Relaxed structures: BaV2CoO8

Films of BaV2CoO8 with (10-10) faces were cut to different thicknesses. Each has the bulk's composition, and bare surfaces. Indices refer to the conventional cell of the ordered crystal (P-3). The in-plane lattice was held at the bulk's, and all atoms relaxed.

BaV2CoO8 (P-3), spin-polarized, relaxed in PBEsol (doubtful):
{"group": "P-3", "cell": {"a": 5.145, "c": 7.09}, "sites": [["Ba", "1a", 0, 0, 0], ["Co", "1b", 0, 0, 0.5], ["O", "2d", "1/3", "2/3", 0.0491], ["O", "6g", 0.0567, 0.3096, 0.3456], ["V", "2d", "1/3", "2/3", 0.2832]]}

The (10-10) surface of BaV2CoO8 (P-3), 4.5 Å film, spin-polarized, relaxed in r2SCAN:
12
Lattice="5.3695 0 0 0 7.1175 0 0 0 15.9706" pbc="T T F"
O 3.778 3.359 6.424
O 4.739 0.767 6.497
V 4.929 2.257 7.135
O 1.361 2.355 7.401
O 1.417 4.914 7.382
Ba 2.685 0 7.985
Co 2.685 3.559 7.985
O 3.952 2.204 8.589
O 4.009 4.763 8.57
V 0.441 4.861 8.836
O 1.592 3.759 9.547
O 0.63 6.35 9.474

The (10-10) surface of BaV2CoO8 (P-3), 4.5 Å film, spin-polarized, relaxed in PBEsol:
12
Lattice="5.1452 0 0 0 7.0901 0 0 0 15.9706" pbc="T T F"
O 4.426 0.851 6.35
O 3.617 3.527 6.42
V 4.714 2.309 7.036
O 1.343 2.317 7.297
O 1.305 4.885 7.423
Ba 2.573 0 7.985
Co 2.573 3.545 7.985
O 3.84 2.205 8.547
O 3.803 4.773 8.674
V 0.431 4.781 8.935
O 1.529 3.563 9.551
O 0.719 6.24 9.621

The (10-10) surface of BaV2CoO8 (P-3), 8.9 Å film, spin-polarized, relaxed in r2SCAN:
24
Lattice="5.3695 0 0 0 7.1175 0 0 0 20.4265" pbc="T T F"
O 4.67 0.685 6.35
O 3.915 3.38 6.442
V 5.089 2.131 6.973
O 1.511 2.257 7.051
Co 2.743 3.4 7.907
O 1.33 4.713 8.07
Ba 2.719 7.109 8.273
O 4.446 2.08 8.53
O 3.853 4.755 8.727
V 0.091 5.066 9.259
O 0.123 6.724 9.397
O 2.226 2.63 9.609
O 0.458 4.488 10.818
O 2.562 0.394 11.029
V 2.593 2.052 11.168
O 4.202 2.363 11.699
O 3.608 5.037 11.897
Ba 5.336 0.008 12.154
O 1.355 2.405 12.357
Co 5.311 3.717 12.519
O 1.174 4.86 13.376
V 2.966 4.987 13.454
O 4.139 3.738 13.984
O 3.384 6.432 14.077

The (10-10) surface of BaV2CoO8 (P-3), 8.9 Å film, spin-polarized, relaxed in PBEsol (doubtful):
24
Lattice="5.1452 0 0 0 7.0901 0 0 0 20.4265" pbc="T T F"
O 4.398 0.881 6.189
O 3.703 3.575 6.56
V 4.843 2.25 6.949
O 1.483 2.126 7.138
O 1.26 4.534 7.986
Co 2.644 3.268 8.056
Ba 2.651 6.982 8.124
O 4.067 2.053 8.485
O 3.633 4.575 8.934
V 0.131 4.953 9.265
O 0.132 6.624 9.274
O 1.921 2.627 9.6
O 0.651 4.463 10.826
O 2.441 0.466 11.153
V 2.441 2.137 11.162
O 4.085 2.515 11.492
O 3.651 5.037 11.942
Ba 5.067 0.108 12.302
O 1.313 2.557 12.44
Co 5.073 3.822 12.37
O 1.09 4.964 13.289
V 2.875 4.84 13.477
O 4.014 3.515 13.867
O 3.32 6.209 14.238

The (10-10) surface of BaV2CoO8 (P-3), 13.4 Å film, spin-polarized, relaxed in r2SCAN:
36
Lattice="5.3695 0 0 0 7.1175 0 0 0 24.8823" pbc="T T F"
O 4.684 0.86 6.216
O 3.882 3.496 6.589
V 5.038 2.214 7.03
O 1.504 2.138 7.25
Co 2.74 3.251 8.079
O 1.35 4.549 8.073
Ba 2.747 6.908 8.098
O 4.152 1.978 8.498
O 3.877 4.562 8.886
V 0.132 4.938 9.315
O 0.14 6.59 9.299
O 2.093 2.79 9.701
O 2.607 0.389 10.924
O 0.485 4.52 10.958
V 2.671 2.042 11.122
O 4.357 2.362 11.459
O 1.5 2.425 12.334
Ba 0 0 12.441
Co 0 3.559 12.441
O 3.87 4.693 12.549
O 1.013 4.756 13.424
V 2.699 5.076 13.761
O 4.885 2.598 13.924
O 2.763 6.728 13.959
O 3.276 4.327 15.181
O 5.23 0.527 15.584
V 5.237 2.18 15.568
O 1.492 2.556 15.997
O 1.217 5.139 16.384
Ba 2.623 0.209 16.784
O 4.02 2.569 16.809
Co 2.629 3.867 16.804
O 3.866 4.979 17.632
V 0.331 4.903 17.852
O 1.488 3.621 18.293
O 0.686 6.257 18.666

The (10-10) surface of BaV2CoO8 (P-3), 13.4 Å film, spin-polarized, relaxed in PBEsol:
36
Lattice="5.1452 0 0 0 7.0901 0 0 0 24.8823" pbc="T T F"
O 4.397 0.916 6.15
O 3.694 3.595 6.599
V 4.826 2.251 6.971
O 1.474 2.116 7.151
O 1.248 4.509 8.031
Co 2.621 3.249 8.067
Ba 2.656 6.903 8.102
O 4.035 1.997 8.484
O 3.64 4.535 8.982
O 0.126 6.575 9.27
V 0.128 4.915 9.353
O 1.906 2.675 9.615
O 2.517 0.339 10.93
O 0.537 4.553 10.991
V 2.551 2.004 11.064
O 4.208 2.379 11.383
O 1.455 2.404 12.325
Ba 0 0 12.441
Co 0 3.545 12.441
O 3.69 4.687 12.557
O 0.937 4.711 13.499
V 2.594 5.086 13.818
O 4.609 2.537 13.892
O 2.628 6.751 13.953
O 3.239 4.415 15.268
V 5.017 2.175 15.529
O 5.019 0.515 15.612
O 1.505 2.555 15.9
O 1.111 5.093 16.398
Ba 2.489 0.187 16.781
Co 2.524 3.841 16.815
O 3.897 2.582 16.852
O 3.671 4.974 17.732
V 0.319 4.839 17.911
O 1.452 3.495 18.283
O 0.748 6.174 18.732
